PdPtAgIn (I4/mmm)

PdPtAgIn was modelled from Pt2AgGa (P4/mmm) by replacing 50% of the Pt by Pd in an ordered pattern, then replacing Ga by In.

How was it computed?
We optimised the atoms and lattice with plane-wave r2SCAN in our DFT code, keeping the symmetry. For comparison we relaxed it with PBEsol (our DFT code).

Computing times, on virtual CPUs of a shared AMD EPYC server
Method | k-points | One run
r2SCAN (our DFT code) | 9×9×9 | 1.8 min on 1 CPU
PBEsol (our DFT code) | 9×9×9 | 55 s on 1 CPU
r2SCAN+SOC (our DFT code) | 9×9×9 | 2.3 min on 2 CPUs
One run is the wall time to compute the 8-atom cell from scratch, at fixed geometry with those k-points, plus any analysis of its bands, orbitals and charges, which differs between methods.

The density of states is a broadened average over interpolated bands, and can be 20% or more from the value at the Fermi level itself.

Where are the atoms?
The crystal is tetragonal (I4/mmm). Its primitive cell in extended XYZ format, in Å:
8
Lattice="-4.329 0 0 0 -4.329 0 2.1645 2.1645 7.1608" pbc="T T T"
In 0 -2.165 3.58
In -2.165 0 3.58
Ag 0 -2.165 0
Ag -2.165 0 0
Pd 0 0 1.817
Pd -2.165 -2.165 5.344
Pt -2.165 -2.165 1.863
Pt 0 0 5.298

What does the calculation predict?
Formation energy (eV/atom): r2SCAN gives −0.354, PBEsol gives −0.299
Volume per atom (Å³): r2SCAN gives 16.77, PBEsol gives 16.36
Bulk modulus (GPa): PBEsol gives 161
Density of states at E_F (states/eV per atom): r2SCAN gives 0.29, PBEsol gives 0.29
Shear modulus (GPa): PBEsol gives 45
Debye temperature from elasticity (K): PBEsol gives 243
Highest phonon at Γ (cm⁻¹): r2SCAN gives 192, PBEsol gives 196

It has no band gap in r2SCAN. N12 in the program VASP has no result, as it relaxes the crystal to another structure. The hybrid HSE06 in our DFT code has no result, as it relaxes the crystal to another structure.

What is known of its stability?
At 0 K, r2SCAN finds no imaginary vibration at the zone centre.